Relaxed structures: HfSSe

In a sheet of HfSSe, one Se atom in 9 (site 1 of 3) was replaced by Cl or I. All runs used one cell of 27 atoms, in which the atoms and the in-plane lattice relaxed.

A sheet of HfSSe, relaxed in LDA (GPAW):
27
Lattice="8.2145 7.1227 0 -10.2732 3.5597 0 0 0 16.2099" pbc="T T F"
Se -1.385 1.58 6.538
Se -8.219 3.956 6.545
Se 1.368 3.957 6.545
Se -2.071 5.141 6.538
Se 0.682 7.518 6.545
Se -2.757 8.701 6.538
S -4.78 2.772 6.713
S -5.466 6.333 6.713
S 4.121 6.334 6.713
Hf -6.809 2.381 8.124
Hf -0.707 3.557 8.136
Hf -4.13 4.744 8.137
Hf 5.457 4.745 8.137
Hf -7.495 5.942 8.124
Hf 2.092 5.943 8.124
Hf -1.393 7.118 8.136
Hf 8.193 7.119 8.136
Hf 4.771 8.306 8.137
S -2.751 3.163 9.532
S -6.167 4.351 9.537
S 3.42 4.352 9.537
S -3.437 6.724 9.532
S 6.15 6.725 9.532
S 2.733 7.913 9.537
Se 0.696 1.981 9.702
Se 0.01 5.542 9.702
Se -0.676 9.102 9.702

A sheet of HfSSe, relaxed in r2SCAN (GPAW):
27
Lattice="8.407 7.2882 0 -10.5134 3.6419 0 0 0 16.2099" pbc="T T F"
Se -1.418 1.616 6.536
Se -2.121 5.259 6.536
Se -2.823 8.903 6.536
Se -8.403 4.049 6.555
Se 1.409 4.05 6.555
Se 0.707 7.694 6.555
S -4.899 2.835 6.717
S -5.601 6.478 6.717
S 4.211 6.479 6.717
Hf -6.967 2.436 8.131
Hf -0.725 3.639 8.131
Hf -4.227 4.853 8.133
Hf 5.585 4.855 8.133
Hf -7.669 6.079 8.131
Hf 2.142 6.081 8.131
Hf -1.427 7.282 8.131
Hf 8.385 7.284 8.131
Hf 4.883 8.498 8.133
S -2.817 3.236 9.523
S -6.303 4.453 9.54
S 3.509 4.455 9.54
S -3.519 6.879 9.523
S 6.292 6.881 9.523
S 2.806 8.098 9.54
Se 0.706 2.025 9.699
Se 0.004 5.669 9.699
Se -0.698 9.312 9.699

A sheet of HfSSe, relaxed in PBE (CP2K):
27
Lattice="8.3645 7.2535 0 -10.4611 3.6254 0 0 0 16.2099" pbc="T T F"
Se -1.416 1.608 6.513
Se -8.356 4.031 6.53
Se 1.406 4.032 6.53
Se -2.115 5.234 6.513
Se 0.707 7.658 6.53
Se -2.814 8.86 6.513
S -4.874 2.822 6.715
S -5.573 6.448 6.715
S 4.189 6.449 6.715
Hf -6.934 2.425 8.135
Hf -0.721 3.622 8.126
Hf -4.206 4.831 8.139
Hf 5.557 4.832 8.139
Hf -7.633 6.051 8.135
Hf 2.129 6.052 8.135
Hf -1.42 7.248 8.126
Hf 8.343 7.249 8.126
Hf 4.858 8.458 8.139
S -2.8 3.221 9.534
S -3.499 6.848 9.534
S 6.264 6.849 9.534
S -6.27 4.433 9.55
S 3.492 4.434 9.55
S 2.793 8.06 9.55
Se 0.699 2.015 9.722
Se 0 5.641 9.722
Se -0.699 9.268 9.722

Cl substituting for Se (site 1 of 3) in a sheet of HfSSe, 1 in 9, relaxed in LDA (GPAW):
27
Lattice="8.1726 7.0781 0 -10.2177 3.5339 0 0 0 16.2099" pbc="T T F"
Se -1.383 1.62 6.506
Se -8.167 3.929 6.477
Se 1.318 3.947 6.531
Se 0.645 7.437 6.531
Se -2.727 8.594 6.506
S -4.734 2.788 6.685
Cl -2.06 5.106 6.708
S -5.404 6.264 6.685
S 4.092 6.292 6.69
Hf 8.142 7.072 8.05
Hf -6.769 2.354 8.057
Hf 5.428 4.72 8.13
Hf -7.455 5.911 8.057
Hf 2.091 5.906 8.14
Hf 4.748 8.247 8.13
Hf -0.649 3.474 8.213
Hf -4.189 4.696 8.21
Hf -1.357 7.146 8.213
S -2.732 3.151 9.544
S 3.407 4.305 9.537
S -3.411 6.671 9.544
S 6.138 6.686 9.516
S 2.718 7.882 9.537
S -6.172 4.314 9.554
Se 0.722 1.927 9.708
Se 0.003 5.504 9.728
Se -0.658 9.092 9.708

Cl substituting for Se (site 1 of 3) in a sheet of HfSSe, 1 in 9, relaxed in PBE (CP2K):
27
Lattice="8.3339 7.217 0 -10.4191 3.6029 0 0 0 16.2099" pbc="T T F"
Se -1.415 1.645 6.487
Se -8.32 4.007 6.473
Se 1.36 4.024 6.519
Se 0.673 7.589 6.519
Se -2.788 8.767 6.487
S -4.84 2.84 6.688
Cl -2.103 5.206 6.659
S -5.523 6.385 6.688
S 4.167 6.414 6.692
Hf 8.301 7.211 8.049
Hf -6.903 2.398 8.068
Hf 5.533 4.816 8.131
Hf -7.602 6.029 8.068
Hf 4.841 8.405 8.131
Hf -0.655 3.533 8.207
Hf -4.283 4.785 8.21
Hf 2.132 6.022 8.151
Hf -1.38 7.297 8.207
S -2.783 3.218 9.534
S 3.485 4.394 9.549
S -3.473 6.798 9.534
S 6.254 6.816 9.519
S 2.783 8.036 9.549
S -6.273 4.402 9.571
Se 0.725 1.969 9.732
Se -0.007 5.61 9.739
Se -0.68 9.261 9.732

I substituting for Se (site 1 of 3) in a sheet of HfSSe, 1 in 9, relaxed in LDA (GPAW):
27
Lattice="8.2156 7.1146 0 -10.2712 3.5518 0 0 0 16.2099" pbc="T T F"
I -2.079 5.131 6.222
Se -1.391 1.574 6.533
Se -8.213 3.948 6.542
Se -2.762 8.688 6.533
Se 1.375 3.96 6.553
Se 0.692 7.501 6.553
S -4.787 2.765 6.712
S -5.473 6.321 6.712
S 4.116 6.324 6.72
Hf -6.805 2.366 8.11
Hf -7.494 5.941 8.11
Hf 8.186 7.109 8.109
Hf -0.634 3.469 8.19
Hf -4.238 4.715 8.192
Hf 5.452 4.748 8.157
Hf 2.105 5.937 8.163
Hf -1.355 7.211 8.19
Hf 4.771 8.284 8.157
S -2.734 3.197 9.502
S -3.406 6.682 9.502
S -6.191 4.338 9.581
S 3.429 4.339 9.569
S 6.16 6.718 9.55
S 2.74 7.913 9.569
Se 0.718 1.951 9.737
Se -0.024 5.527 9.687
Se -0.664 9.122 9.737

I substituting for Se (site 1 of 3) in a sheet of HfSSe, 1 in 9, relaxed in r2SCAN (GPAW):
27
Lattice="8.413 7.2865 0 -10.5184 3.638 0 0 0 16.2099" pbc="T T F"
I -2.131 5.254 6.193
Se -1.419 1.608 6.535
Se -2.825 8.904 6.535
Se -8.404 4.045 6.561
Se 1.416 4.05 6.564
Se 0.714 7.691 6.564
S -4.913 2.832 6.718
S -5.614 6.47 6.718
S 4.21 6.477 6.722
Hf -6.966 2.422 8.122
Hf 5.584 4.863 8.149
Hf -7.673 6.087 8.122
Hf 8.38 7.28 8.114
Hf 4.886 8.485 8.149
Hf -0.645 3.548 8.188
Hf -4.346 4.827 8.189
Hf 2.159 6.081 8.164
Hf -1.386 7.391 8.188
S -2.803 3.272 9.486
S -3.492 6.845 9.486
S 6.299 6.879 9.542
S -6.327 4.446 9.588
S 3.518 4.45 9.567
S 2.815 8.101 9.567
Se 0.724 2.003 9.742
Se -0.029 5.66 9.676
Se -0.689 9.334 9.742

I substituting for Se (site 1 of 3) in a sheet of HfSSe, 1 in 9, relaxed in PBE (CP2K):
27
Lattice="8.3751 7.2542 0 -10.4712 3.6222 0 0 0 16.2099" pbc="T T F"
I -2.125 5.231 6.163
Se -1.414 1.598 6.516
Se -8.363 4.029 6.542
Se 1.416 4.032 6.542
Se 0.717 7.659 6.542
Se -2.815 8.868 6.516
S -4.896 2.82 6.716
S -5.593 6.439 6.716
S 4.19 6.448 6.716
Hf -6.938 2.409 8.127
Hf -7.642 6.061 8.127
Hf 8.346 7.249 8.115
Hf -0.645 3.532 8.184
Hf -4.331 4.806 8.191
Hf 5.556 4.846 8.153
Hf 2.144 6.053 8.168
Hf -1.382 7.358 8.184
Hf 4.863 8.443 8.153
S -2.787 3.261 9.493
S -3.472 6.813 9.493
S -6.291 4.428 9.6
S 3.506 4.432 9.578
S 6.272 6.849 9.552
S 2.806 8.065 9.578
Se -0.03 5.634 9.699
Se 0.719 1.997 9.764
Se -0.686 9.29 9.764
